Relaxed structures: BeCd5Te6

In BeCd5Te6, every Te atom was replaced by O, S or Se. Each began in the structure of BeCd5Te6, and the atoms and the lattice relaxed within its symmetry.

BeCd5Te6 (P3m1), relaxed in HSE06 (VASP):
{"group": "P3m1", "cell": {"a": 4.524, "c": 22.51}, "sites": [["Be", "1b", "1/3", "2/3", 0.0017], ["Cd", "1b", "1/3", "2/3", 0.3288], ["Cd", "1b", "1/3", "2/3", 0.6731], ["Cd", "1c", "2/3", "1/3", 0.1567], ["Cd", "1c", "2/3", "1/3", 0.501], ["Cd", "1c", "2/3", "1/3", 0.8455], ["Te", "1b", "1/3", "2/3", 0.11], ["Te", "1b", "1/3", "2/3", 0.4544], ["Te", "1b", "1/3", "2/3", 0.7986], ["Te", "1c", "2/3", "1/3", 0.2822], ["Te", "1c", "2/3", "1/3", 0.6265], ["Te", "1c", "2/3", "1/3", 0.9715]]}

BeCd5O6 (P3m1), unstable to distortion according to a learned potential, relaxed in PBEsol (VASP):
{"group": "P3m1", "cell": {"a": 3.433, "c": 17.314}, "sites": [["Be", "1b", "1/3", "2/3", 0.0086], ["Cd", "1b", "1/3", "2/3", 0.3249], ["Cd", "1b", "1/3", "2/3", 0.6791], ["Cd", "1c", "2/3", "1/3", 0.1478], ["Cd", "1c", "2/3", "1/3", 0.502], ["Cd", "1c", "2/3", "1/3", 0.8566], ["O", "1b", "1/3", "2/3", 0.0973], ["O", "1b", "1/3", "2/3", 0.4494], ["O", "1b", "1/3", "2/3", 0.8035], ["O", "1c", "2/3", "1/3", 0.2722], ["O", "1c", "2/3", "1/3", 0.6265], ["O", "1c", "2/3", "1/3", 0.9823]]}

BeCd5O6 (P3m1), unstable to distortion according to a learned potential, relaxed in r2SCAN (VASP):
{"group": "P3m1", "cell": {"a": 3.453, "c": 17.336}, "sites": [["Be", "1b", "1/3", "2/3", 0.0096], ["Cd", "1b", "1/3", "2/3", 0.3245], ["Cd", "1b", "1/3", "2/3", 0.6789], ["Cd", "1c", "2/3", "1/3", 0.1473], ["Cd", "1c", "2/3", "1/3", 0.5017], ["Cd", "1c", "2/3", "1/3", 0.8564], ["O", "1b", "1/3", "2/3", 0.0974], ["O", "1b", "1/3", "2/3", 0.4494], ["O", "1b", "1/3", "2/3", 0.8037], ["O", "1c", "2/3", "1/3", 0.2721], ["O", "1c", "2/3", "1/3", 0.6266], ["O", "1c", "2/3", "1/3", 0.9825]]}

BeCd5S6 (P3m1), unstable to distortion according to a learned potential, relaxed in PBEsol (VASP):
{"group": "P3m1", "cell": {"a": 4.003, "c": 19.953}, "sites": [["Be", "1b", "1/3", "2/3", 0.0028], ["Cd", "1b", "1/3", "2/3", 0.3277], ["Cd", "1b", "1/3", "2/3", 0.6748], ["Cd", "1c", "2/3", "1/3", 0.1541], ["Cd", "1c", "2/3", "1/3", 0.5012], ["Cd", "1c", "2/3", "1/3", 0.8487], ["S", "1b", "1/3", "2/3", 0.1066], ["S", "1b", "1/3", "2/3", 0.4531], ["S", "1b", "1/3", "2/3", 0.8002], ["S", "1c", "2/3", "1/3", 0.2795], ["S", "1c", "2/3", "1/3", 0.6266], ["S", "1c", "2/3", "1/3", 0.9748]]}

BeCd5S6 (P3m1), unstable to distortion according to a learned potential, relaxed in r2SCAN (VASP):
{"group": "P3m1", "cell": {"a": 4.038, "c": 20.125}, "sites": [["Be", "1b", "1/3", "2/3", 0.0038], ["Cd", "1b", "1/3", "2/3", 0.3276], ["Cd", "1b", "1/3", "2/3", 0.6747], ["Cd", "1c", "2/3", "1/3", 0.1539], ["Cd", "1c", "2/3", "1/3", 0.5012], ["Cd", "1c", "2/3", "1/3", 0.8487], ["S", "1b", "1/3", "2/3", 0.1066], ["S", "1b", "1/3", "2/3", 0.4529], ["S", "1b", "1/3", "2/3", 0.8001], ["S", "1c", "2/3", "1/3", 0.2793], ["S", "1c", "2/3", "1/3", 0.6265], ["S", "1c", "2/3", "1/3", 0.9747]]}

BeCd5Se6 (P3m1), unstable to distortion according to a learned potential, relaxed in PBEsol (VASP):
{"group": "P3m1", "cell": {"a": 4.188, "c": 20.865}, "sites": [["Be", "1b", "1/3", "2/3", 0.0019], ["Cd", "1b", "1/3", "2/3", 0.3281], ["Cd", "1b", "1/3", "2/3", 0.6742], ["Cd", "1c", "2/3", "1/3", 0.155], ["Cd", "1c", "2/3", "1/3", 0.5012], ["Cd", "1c", "2/3", "1/3", 0.8477], ["Se", "1b", "1/3", "2/3", 0.1078], ["Se", "1b", "1/3", "2/3", 0.4536], ["Se", "1b", "1/3", "2/3", 0.7997], ["Se", "1c", "2/3", "1/3", 0.2805], ["Se", "1c", "2/3", "1/3", 0.6266], ["Se", "1c", "2/3", "1/3", 0.9738]]}

BeCd5Se6 (P3m1), unstable to distortion according to a learned potential, relaxed in r2SCAN (VASP):
{"group": "P3m1", "cell": {"a": 4.221, "c": 21.033}, "sites": [["Be", "1b", "1/3", "2/3", 0.0028], ["Cd", "1b", "1/3", "2/3", 0.3281], ["Cd", "1b", "1/3", "2/3", 0.6741], ["Cd", "1c", "2/3", "1/3", 0.155], ["Cd", "1c", "2/3", "1/3", 0.5011], ["Cd", "1c", "2/3", "1/3", 0.8475], ["Se", "1b", "1/3", "2/3", 0.1079], ["Se", "1b", "1/3", "2/3", 0.4535], ["Se", "1b", "1/3", "2/3", 0.7995], ["Se", "1c", "2/3", "1/3", 0.2804], ["Se", "1c", "2/3", "1/3", 0.6265], ["Se", "1c", "2/3", "1/3", 0.9735]]}
